Relaxed structures: SnPo

Films of SnPo with (110) faces were cut to different thicknesses. Each has the bulk's composition, and bare surfaces. The in-plane lattice was held at the bulk's, and all atoms relaxed.

SnPo (F-43m), relaxed in LDA (CP2K):
{"group": "F-43m", "cell": {"a": 7.115}, "sites": [["Po", "4c", 0.25, 0.25, 0.25], ["Sn", "4a", 0, 0, 0]]}

The (110) surface of SnPo (F-43m), 5.1 Å film, relaxed in r2SCAN (our DFT code):
4
Lattice="7.2861 0 0 0 5.1521 0 0 0 15.543" pbc="T T F"
Sn 3.681 2.576 6.41
Po 5.427 0 6.817
Po 1.784 2.576 8.726
Sn 0.038 0 9.133

The (110) surface of SnPo (F-43m), 5.1 Å film, relaxed in PBEsol (our DFT code):
4
Lattice="7.1928 0 0 0 5.0861 0 0 0 15.543" pbc="T T F"
Sn 3.632 2.543 6.418
Po 5.359 0 6.806
Po 1.763 2.543 8.737
Sn 0.035 0 9.125

The (110) surface of SnPo (F-43m), 5.1 Å film, relaxed in r2SCAN+SOC (our DFT code):
4
Lattice="7.3076 0 0 0 5.1672 0 0 0 15.543" pbc="T T F"
Sn 3.691 2.584 6.401
Po 5.443 0 6.812
Po 1.79 2.584 8.731
Sn 0.037 0 9.142

The (110) surface of SnPo (F-43m), 5.1 Å film, relaxed in LDA (CP2K):
4
Lattice="7.1157 0 0 0 5.0316 0 0 0 15.543" pbc="T T F"
Sn 3.571 2.516 6.436
Po 5.323 0 6.774
Po 1.765 2.516 8.769
Sn 0.014 0 9.107

The (110) surface of SnPo (F-43m), 7.6 Å film, relaxed in r2SCAN (our DFT code):
6
Lattice="7.2861 0 0 0 5.1521 0 0 0 18.086" pbc="T T F"
Sn 3.616 2.576 6.449
Po 5.362 0 6.649
Sn 0.023 0 9.043
Po 2.056 2.576 9.043
Po 5.362 0 11.437
Sn 3.616 2.576 11.637

The (110) surface of SnPo (F-43m), 7.6 Å film, relaxed in PBEsol (our DFT code):
6
Lattice="7.1928 0 0 0 5.0861 0 0 0 18.086" pbc="T T F"
Sn 3.569 2.543 6.46
Po 5.298 0 6.658
Sn 0.037 0 9.043
Po 2.009 2.543 9.043
Po 5.298 0 11.428
Sn 3.569 2.543 11.626

The (110) surface of SnPo (F-43m), 7.6 Å film, relaxed in LDA (CP2K):
6
Lattice="7.1157 0 0 0 5.0316 0 0 0 18.086" pbc="T T F"
Sn 3.52 2.516 6.477
Po 5.258 0 6.658
Sn 0.029 0 9.043
Po 1.985 2.516 9.043
Po 5.258 0 11.428
Sn 3.52 2.516 11.609

The (110) surface of SnPo (F-43m), 10.2 Å film, relaxed in r2SCAN (our DFT code):
8
Lattice="7.2861 0 0 0 5.1521 0 0 0 20.629" pbc="T T F"
Sn 3.37 2.576 6.835
Po 5.092 0 6.922
Sn 0.394 0 8.712
Po 2.073 2.576 9.582
Po 5.716 0 11.047
Sn 4.037 2.576 11.917
Po 1.449 2.576 13.707
Sn 7.013 0 13.795

The (110) surface of SnPo (F-43m), 10.2 Å film, relaxed in PBEsol (our DFT code):
8
Lattice="7.1928 0 0 0 5.0861 0 0 0 20.629" pbc="T T F"
Sn 3.294 2.543 6.944
Po 5.015 0 7.006
Sn 0.463 0 8.67
Po 2.017 2.543 9.677
Po 5.613 0 10.952
Sn 4.059 2.543 11.959
Po 1.418 2.543 13.623
Sn 6.891 0 13.685

The (110) surface of SnPo (F-43m), 10.2 Å film, relaxed in LDA (CP2K):
8
Lattice="7.1157 0 0 0 5.0316 0 0 0 20.629" pbc="T T F"
Po 4.974 0 6.991
Sn 3.246 2.516 6.97
Sn 0.451 0 8.672
Po 2.001 2.516 9.678
Po 5.559 0 10.951
Sn 4.009 2.516 11.957
Po 1.417 2.516 13.638
Sn 6.804 0 13.659

The (110) surface of SnPo (F-43m), 12.7 Å film, relaxed in r2SCAN (our DFT code):
10
Lattice="7.2861 0 0 0 5.1521 0 0 0 23.1721" pbc="T T F"
Sn 3.202 2.576 6.894
Po 4.891 0 7.261
Sn 0.285 0 8.874
Po 1.898 2.576 9.615
Po 6.115 0 11.586
Sn 4.296 2.576 11.586
Po 1.898 2.576 13.557
Sn 0.285 0 14.298
Po 4.891 0 15.911
Sn 3.202 2.576 16.278

The (110) surface of SnPo (F-43m), 12.7 Å film, relaxed in PBEsol (our DFT code):
10
Lattice="7.1928 0 0 0 5.0861 0 0 0 23.1721" pbc="T T F"
Sn 3.13 2.543 6.998
Po 4.809 0 7.357
Sn 0.314 0 8.865
Po 1.849 2.543 9.705
Po 6.074 0 11.586
Sn 4.292 2.543 11.586
Po 1.849 2.543 13.467
Sn 0.314 0 14.307
Po 4.809 0 15.815
Sn 3.13 2.543 16.174

The (110) surface of SnPo (F-43m), 12.7 Å film, relaxed in r2SCAN+SOC (our DFT code):
10
Lattice="7.3076 0 0 0 5.1672 0 0 0 23.1721" pbc="T T F"
Sn 3.196 2.584 6.863
Po 4.902 0 7.225
Sn 0.286 0 8.846
Po 1.909 2.584 9.597
Po 6.144 0 11.586
Sn 4.327 2.584 11.586
Po 1.909 2.584 13.575
Sn 0.286 0 14.326
Po 4.902 0 15.947
Sn 3.196 2.584 16.309

The (110) surface of SnPo (F-43m), 12.7 Å film, relaxed in LDA (CP2K):
10
Lattice="7.1157 0 0 0 5.0316 0 0 0 23.1721" pbc="T T F"
Sn 3.092 2.516 7.006
Po 4.789 0 7.314
Sn 0.29 0 8.886
Po 1.84 2.516 9.688
Po 5.988 0 11.586
Sn 4.234 2.516 11.586
Po 1.84 2.516 13.484
Sn 0.29 0 14.286
Po 4.789 0 15.858
Sn 3.092 2.516 16.166
